Relaxed structures: In2GaAlSb4

Films of In2GaAlSb4 with (11-20) faces were cut to different thicknesses. Each has the bulk's composition, and bare surfaces. Indices refer to the conventional cell of the ordered crystal (R3m). The in-plane lattice was held at the bulk's, and all atoms relaxed.

In2GaAlSb4 (R3m), relaxed in PBE (VASP):
{"group": "R3m", "cell": {"a": 4.551, "c": 44.54}, "sites": [["Al", "3a", 0, 0, 0.2481], ["Ga", "3a", 0, 0, 0.5021], ["In", "3a", 0, 0, 0.7519], ["In", "3a", 0, 0, 0.9978], ["Sb", "3a", 0, 0, 0.1874], ["Sb", "3a", 0, 0, 0.4417], ["Sb", "3a", 0, 0, 0.6877], ["Sb", "3a", 0, 0, 0.9333]]}

The (11-20) surface of In2GaAlSb4 (R3m), 4.6 Å film, relaxed in PBE (VASP):
16
Lattice="15.0775 0 0 -1.3735 7.7613 0 0 0 15.2753" pbc="T T F"
Sb 10.01 0.313 6.094
Sb 12.887 6.033 6.076
Sb 6.093 2.255 6.328
Sb 2.111 4.077 6.303
Ga 7.612 0.256 7.286
In 10.278 6.053 7.272
Al 3.639 2.158 7.408
In -0.554 4.079 7.365
In 0.133 0.199 7.91
Al 2.952 6.039 7.868
In 10.965 2.172 8.003
Ga 6.925 4.137 7.989
Sb 5.406 6.135 8.948
Sb 2.798 0.196 8.973
Sb 13.573 2.153 9.199
Sb 9.323 4.194 9.181

The (11-20) surface of In2GaAlSb4 (R3m), 6.8 Å film, relaxed in PBE (VASP):
24
Lattice="15.0775 0 0 -1.3735 7.7613 0 0 0 17.5507" pbc="T T F"
Sb 10.079 0.531 6.127
Sb 13.043 6.362 6.124
Sb 6.189 2.448 6.342
Sb 2.275 4.382 6.34
In 10.291 6.035 6.847
In -0.519 4.09 6.908
Ga 7.577 0.239 7.01
Al 3.635 2.195 7.103
Sb 2.807 0.24 8.775
In 10.68 1.598 8.775
Sb 13.551 2.157 8.775
Ga 6.642 3.637 8.775
Sb 9.331 4.149 8.775
Al 2.738 5.552 8.775
Sb 5.412 6.109 8.775
In 13.635 7.427 8.775
Al 3.635 2.195 10.447
Ga 7.577 0.239 10.541
In -0.519 4.09 10.643
In 10.291 6.035 10.704
Sb 6.189 2.448 11.209
Sb 2.275 4.382 11.211
Sb 10.079 0.531 11.424
Sb 13.043 6.362 11.427

The (11-20) surface of In2GaAlSb4 (R3m), 9.1 Å film, relaxed in PBE (VASP):
32
Lattice="15.0775 0 0 -1.3735 7.7613 0 0 0 19.826" pbc="T T F"
Sb 10.044 0.5 6.038
Sb 13.039 6.353 6.027
Sb 2.298 4.391 6.347
Sb 6.19 2.446 6.378
In 10.322 6.106 6.917
In -0.48 4.181 7.009
Ga 7.601 0.265 7.103
Al 3.663 2.246 7.231
In 10.772 1.754 8.533
In 13.676 7.566 8.563
Ga 6.729 3.761 8.695
Al 2.765 5.659 8.697
Sb 13.602 2.258 8.839
Sb 9.386 4.238 8.849
Sb 2.818 0.311 8.88
Sb 5.432 6.177 8.878
Sb 6.118 2.296 10.948
Sb 2.132 4.191 10.946
Sb 10.073 0.358 10.977
Sb 12.915 6.138 10.987
Al 3.452 1.779 11.129
Ga 6.043 7.641 11.131
In 14.363 3.685 11.263
In 10.086 5.635 11.293
Al 2.976 6.127 12.594
Ga 6.914 4.145 12.723
In 0.207 0.3 12.817
In 11.009 2.225 12.909
Sb 5.503 6.326 13.448
Sb 2.985 0.51 13.479
Sb 13.726 2.472 13.799
Sb 9.358 4.381 13.788

The (11-20) surface of In2GaAlSb4 (R3m), 11.4 Å film, relaxed in PBE (VASP):
40
Lattice="15.0775 0 0 -1.3735 7.7613 0 0 0 22.1013" pbc="T T F"
Sb 13.069 6.42 6.042
Sb 10.051 0.552 6.061
Sb 6.21 2.474 6.418
Sb 2.334 4.44 6.4
In -0.46 4.222 6.946
In 10.335 6.141 6.851
Ga 7.613 0.282 7.111
Al 3.683 2.275 7.238
In 10.764 1.765 8.592
In 13.699 7.586 8.613
Sb 13.6 2.266 8.714
Sb 9.369 4.245 8.729
Ga 6.71 3.757 8.768
Al 2.775 5.677 8.777
Sb 2.832 0.328 8.857
Sb 5.435 6.183 8.87
Sb 10.098 0.403 11.051
Al 3.45 1.837 11.051
Sb 6.132 2.342 11.051
In 14.389 3.732 11.051
Sb 2.165 4.268 11.051
In 10.164 5.698 11.051
Sb 12.982 6.213 11.051
Ga 6.078 7.686 11.051
Sb 2.832 0.328 13.244
Sb 5.435 6.183 13.232
Ga 6.71 3.757 13.333
Al 2.775 5.677 13.325
Sb 13.6 2.266 13.387
Sb 9.369 4.245 13.372
In 10.764 1.765 13.509
In 13.699 7.586 13.488
Al 3.683 2.275 14.863
Ga 7.613 0.282 14.99
In -0.46 4.222 15.155
In 10.335 6.141 15.25
Sb 6.21 2.474 15.684
Sb 2.334 4.44 15.701
Sb 10.051 0.552 16.041
Sb 13.069 6.42 16.059
